Relaxed structures: La6GePb2

In La6GePb2, every Ge atom was replaced by Si, Ga or Sn. Each began in the structure of La6GePb2, and the atoms and the lattice relaxed within its symmetry.

La6GePb2 (Amm2), relaxed in HSE06:
{"group": "Amm2", "cell": {"a": 4.51, "b": 14.833, "c": 8.804}, "sites": [["Ge", "2a", 0, 0, 0.4925], ["La", "2a", 0, 0, 0.9903], ["La", "2b", 0.5, 0, 0.7306], ["La", "4d", 0, 0.1983, 0.6518], ["La", "4e", 0.5, 0.1021, 0.31], ["Pb", "4e", 0.5, 0.184, 0.9455]]}

La6SiPb2 (Amm2), relaxed in PBEsol:
{"group": "Amm2", "cell": {"a": 4.407, "b": 14.616, "c": 8.644}, "sites": [["La", "2a", 0, 0, 0.9913], ["La", "2b", 0.5, 0, 0.7289], ["La", "4d", 0, 0.1961, 0.6499], ["La", "4e", 0.5, 0.1032, 0.3125], ["Pb", "4e", 0.5, 0.183, 0.9471], ["Si", "2a", 0, 0, 0.4888]]}

La6SiPb2 (Amm2), relaxed in HSE06:
{"group": "Amm2", "cell": {"a": 4.502, "b": 14.815, "c": 8.767}, "sites": [["La", "2a", 0, 0, 0.9912], ["La", "2b", 0.5, 0, 0.7272], ["La", "4d", 0, 0.1976, 0.6509], ["La", "4e", 0.5, 0.1018, 0.3122], ["Pb", "4e", 0.5, 0.1833, 0.9457], ["Si", "2a", 0, 0, 0.4918]]}

La6GaPb2 (started in Amm2), relaxed in PBEsol (doubtful: it relaxed to a cell whose proportions differ from the given one's by over 8%):
{"group": "P-62m", "cell": {"a": 8.184, "c": 4.843}, "sites": [["Ga", "1a", 0, 0, 0], ["La", "3f", 0, 0.4213, 0], ["La", "3g", 0, 0.7834, 0.5], ["Pb", "2d", "1/3", "2/3", 0.5]]}

La6GaPb2 (Amm2), relaxed in HSE06:
{"group": "Amm2", "cell": {"a": 4.905, "b": 14.469, "c": 8.35}, "sites": [["Ga", "2a", 0, 0, 0.5524], ["La", "2a", 0, 0, 0.9812], ["La", "2b", 0.5, 0, 0.3356], ["La", "4d", 0, 0.214, 0.3383], ["La", "4e", 0.5, 0.1082, 0.6607], ["Pb", "4e", 0.5, 0.1668, 0.0524]]}

La6SnPb2 (Amm2), unstable to distortion according to a learned potential, relaxed in PBEsol:
{"group": "Amm2", "cell": {"a": 4.574, "b": 14.651, "c": 8.736}, "sites": [["La", "2a", 0, 0, 0.9918], ["La", "2b", 0.5, 0, 0.7416], ["La", "4d", 0, 0.2034, 0.6572], ["La", "4e", 0.5, 0.1062, 0.3003], ["Pb", "4e", 0.5, 0.1854, 0.9455], ["Sn", "2a", 0, 0, 0.4885]]}

La6SnPb2 (Amm2), unstable to distortion according to a learned potential, relaxed in HSE06:
{"group": "Amm2", "cell": {"a": 4.714, "b": 14.895, "c": 8.767}, "sites": [["La", "2a", 0, 0, 0.9958], ["La", "2b", 0.5, 0, 0.7375], ["La", "4d", 0, 0.2045, 0.6575], ["La", "4e", 0.5, 0.1055, 0.3016], ["Pb", "4e", 0.5, 0.1848, 0.9441], ["Sn", "2a", 0, 0, 0.4881]]}

La6SnPb2 (Amm2), held on the lattice of La6GePb2, relaxed in r2SCAN:
{"group": "Amm2", "cell": {"a": 4.517, "b": 14.837, "c": 8.806}, "sites": [["La", "2a", 0, 0, 0.9919], ["La", "2b", 0.5, 0, 0.747], ["La", "4d", 0, 0.2022, 0.6565], ["La", "4e", 0.5, 0.1048, 0.2976], ["Pb", "4e", 0.5, 0.1869, 0.9445], ["Sn", "2a", 0, 0, 0.4918]]}

La6SnPb2 (Amm2), held on the lattice of La6GePb2, relaxed in PBEsol:
{"group": "Amm2", "cell": {"a": 4.408, "b": 14.626, "c": 8.698}, "sites": [["La", "2a", 0, 0, 0.9917], ["La", "2b", 0.5, 0, 0.7453], ["La", "4d", 0, 0.202, 0.6556], ["La", "4e", 0.5, 0.108, 0.2998], ["Pb", "4e", 0.5, 0.185, 0.9454], ["Sn", "2a", 0, 0, 0.4895]]}

La6SnPb2 (Amm2), held on the lattice of La6GePb2, relaxed in HSE06:
{"group": "Amm2", "cell": {"a": 4.509, "b": 14.833, "c": 8.803}, "sites": [["La", "2a", 0, 0, 0.9909], ["La", "2b", 0.5, 0, 0.7438], ["La", "4d", 0, 0.2027, 0.6561], ["La", "4e", 0.5, 0.1057, 0.3002], ["Pb", "4e", 0.5, 0.1855, 0.9444], ["Sn", "2a", 0, 0, 0.492]]}
